Relaxed structures: Ru2CoNiAl4

In Ru2CoNiAl4, one Ru atom in 8 was replaced by Mn or Mo. All runs used one cell of 32 atoms, in which the atoms and the lattice relaxed.

Mn substituting for Ru in Ru2CoNiAl4 (R-3m), 1 in 8, spin-polarized, relaxed in PBEsol (Quantum ESPRESSO):
{"group": "R3m", "cell": {"a": 8.213, "c": 20.104}, "sites": [["Al", "3a", 0, 0, 0.1232], ["Al", "3a", 0, 0, 0.3735], ["Al", "3a", 0, 0, 0.6287], ["Al", "3a", 0, 0, 0.8746], ["Al", "9b", 0.0002, 0.5001, 0.6265], ["Al", "9b", 0.0054, 0.5027, 0.3743], ["Al", "9b", 0.1668, 0.3336, 0.2098], ["Al", "9b", 0.1695, 0.339, 0.4561], ["Co", "3a", 0, 0, 0], ["Co", "9b", 0.0003, 0.5002, 0.9999], ["Mn", "3a", 0, 0, 0.7514], ["Ni", "3a", 0, 0, 0.5], ["Ni", "9b", 0.0001, 0.5, 0.5], ["Ru", "3a", 0, 0, 0.2486], ["Ru", "9b", 0.0002, 0.5001, 0.2488], ["Ru", "9b", 0.1668, 0.3337, 0.0846]]}

Mo substituting for Ru in Ru2CoNiAl4 (R-3m), 1 in 8, relaxed in PBEsol (Quantum ESPRESSO):
{"group": "R3m", "cell": {"a": 8.261, "c": 20.218}, "sites": [["Al", "3a", 0, 0, 0.1242], ["Al", "3a", 0, 0, 0.373], ["Al", "3a", 0, 0, 0.6252], ["Al", "3a", 0, 0, 0.8789], ["Al", "9b", 0.0016, 0.5008, 0.8766], ["Al", "9b", 0.0059, 0.5029, 0.1239], ["Al", "9b", 0.1674, 0.3349, 0.9595], ["Al", "9b", 0.1684, 0.3368, 0.7062], ["Co", "3a", 0, 0, 0.0002], ["Co", "9b", 0, 0.5, 0.9999], ["Mo", "3a", 0, 0, 0.7521], ["Ni", "3a", 0, 0, 0.5002], ["Ni", "9b", 0.1671, 0.3342, 0.8335], ["Ru", "3a", 0, 0, 0.2489], ["Ru", "9b", 0.0001, 0.5, 0.2486], ["Ru", "9b", 0.0003, 0.5001, 0.751]]}
